Relaxed structures: NiSi

Films of NiSi were cut with (001), (010), (100) or (110) faces. Each has the bulk's composition, and bare surfaces. The in-plane lattice was held at the bulk's, and all atoms relaxed.

The (010) surface of NiSi (Pnma), 8.4 Å film, relaxed in PBE (VASP):
20
Lattice="5.6227 0 0 0 5.1896 0 0 0 19.7009" pbc="T T F"
Si 5.236 1.685 6.563
Ni 1.752 2.526 6.629
Si 3.198 4.279 6.563
Ni 1.06 5.121 6.629
Ni 4.546 0.039 8.184
Si 2.349 0.943 8.164
Ni 3.888 2.634 8.184
Si 0.462 3.538 8.164
Si 5.167 1.661 9.85
Ni 1.75 2.549 9.85
Si 3.267 4.256 9.85
Ni 1.062 5.144 9.85
Ni 4.546 0.039 11.517
Si 2.349 0.943 11.537
Ni 3.888 2.634 11.517
Si 0.462 3.538 11.537
Si 5.236 1.685 13.138
Ni 1.752 2.526 13.072
Si 3.198 4.279 13.138
Ni 1.06 5.121 13.072

The (110) surface of NiSi (Pnma), 8.4 Å film, relaxed in PBE (VASP):
24
Lattice="6.1772 0 0 0 5.6227 0 0 0 21.0469" pbc="T T F"
Si 2.995 2.708 6.821
Ni 1.749 0.972 7.221
Ni 4.703 3.918 7.337
Si 3.89 0.355 7.506
Si 0.142 5.279 7.94
Ni 5.446 1.756 8.463
Ni 2.322 4.505 8.463
Si 1.462 2.375 8.912
Si 3.991 3.247 9.395
Ni 3.226 1.04 9.761
Ni 0.027 3.879 9.83
Si 5.499 0.462 10.353
Si 1.77 5.16 10.694
Ni 1.065 1.744 11.217
Ni 4.043 4.583 11.286
Si 3.278 2.375 11.652
Si 5.807 3.248 12.135
Ni 4.947 1.118 12.584
Ni 1.823 3.867 12.584
Si 0.95 0.344 13.107
Si 3.379 5.268 13.541
Ni 2.566 1.704 13.71
Ni 5.52 4.65 13.826
Si 4.274 2.914 14.226
